Relaxed structures: Ga8NAs7

In Ga8NAs7, a fraction x of the Ga atoms was replaced by In. Every composition used one cell of 16 atoms with 8 of these sites, and the atoms and the lattice relaxed.

Ga8NAs7 (R3), relaxed in r2SCAN (VASP):
{"group": "R3", "cell": {"a": 9.579, "c": 11.829}, "sites": [["As", "3a", 0, 0, 0.8562], ["As", "9b", 0.0148, 0.7469, 0.624], ["As", "9b", 0.0949, 0.3957, 0.0432], ["Ga", "3a", 0, 0, 0.3284], ["Ga", "3a", 0, 0, 0.6523], ["Ga", "9b", 0.0337, 0.8073, 0.1218], ["Ga", "9b", 0.1119, 0.3923, 0.5456], ["N", "3a", 0, 0, 0.1593]]}

Ga8NAs7 (R3), relaxed in PBEsol (VASP):
{"group": "R3", "cell": {"a": 9.531, "c": 11.779}, "sites": [["As", "3a", 0, 0, 0.8574], ["As", "9b", 0.0091, 0.7428, 0.6257], ["As", "9b", 0.0948, 0.3961, 0.042], ["Ga", "3a", 0, 0, 0.3286], ["Ga", "3a", 0, 0, 0.6511], ["Ga", "9b", 0.0315, 0.8081, 0.1218], ["Ga", "9b", 0.1129, 0.3902, 0.5451], ["N", "3a", 0, 0, 0.159]]}

In3Ga5NAs7 (P1), relaxed in PBEsol (VASP):
16
Lattice="4.8902 2.8187 4.0603 -4.8943 2.8369 4.0526 0.0137 -5.6506 4.053" pbc="T T T"
N -0.001 0.017 1.839
In 0.03 0.029 4.087
As 2.61 0.405 4.508
As -0.924 -2.367 4.591
As -1.555 2.034 4.727
Ga 0.81 -3.785 5.542
Ga -3.694 1.221 5.548
Ga 2.899 2.591 5.53
In 3.221 -1.016 6.598
In -2.461 -2.311 6.681
Ga -0.709 3.265 6.65
As 1.259 2.249 7.612
As 1.205 -2.266 7.662
As -2.586 0.088 7.67
Ga -0.006 0.003 7.827
As -0.021 -0.118 10.253

In5Ga3NAs7 (R3), relaxed in PBEsol (VASP):
{"group": "R3", "cell": {"a": 9.972, "c": 12.3}, "sites": [["As", "3a", 0, 0, 0.8443], ["As", "9b", 0.0641, 0.6802, 0.2966], ["As", "9b", 0.0973, 0.386, 0.0463], ["Ga", "9b", 0.0317, 0.8147, 0.1226], ["In", "3a", 0, 0, 0.3339], ["In", "3a", 0, 0, 0.6314], ["In", "9b", 0.1215, 0.3858, 0.5477], ["N", "3a", 0, 0, 0.1507]]}

In6Ga2NAs7 (P1), relaxed in PBEsol (VASP):
16
Lattice="5.1387 2.9065 4.191 -5.0546 2.8762 4.1104 0.0156 -5.6972 4.0911" pbc="T T T"
N 0.173 0.053 1.896
In 0.078 0.014 4.132
As -0.941 -2.409 4.647
As 2.643 0.359 4.693
As -1.568 2.04 4.687
Ga 0.863 -3.79 5.569
Ga -3.714 1.338 5.628
In 3.052 2.748 5.707
In -2.544 -2.277 6.704
In 3.352 -0.986 6.801
In -0.689 3.314 6.798
As 1.281 -2.318 7.689
As -2.735 0.105 7.75
In -0.008 0.051 7.925
As 1.47 2.381 7.961
As 0.086 0.06 10.551

In8NAs7 (R3), relaxed in PBEsol (VASP):
{"group": "R3", "cell": {"a": 10.236, "c": 12.597}, "sites": [["As", "3a", 0, 0, 0.865], ["As", "9b", 0.0003, 0.739, 0.6275], ["As", "9b", 0.094, 0.3961, 0.0389], ["In", "3a", 0, 0, 0.3342], ["In", "3a", 0, 0, 0.6548], ["In", "9b", 0.031, 0.8059, 0.1194], ["In", "9b", 0.1156, 0.3847, 0.5432], ["N", "3a", 0, 0, 0.1589]]}
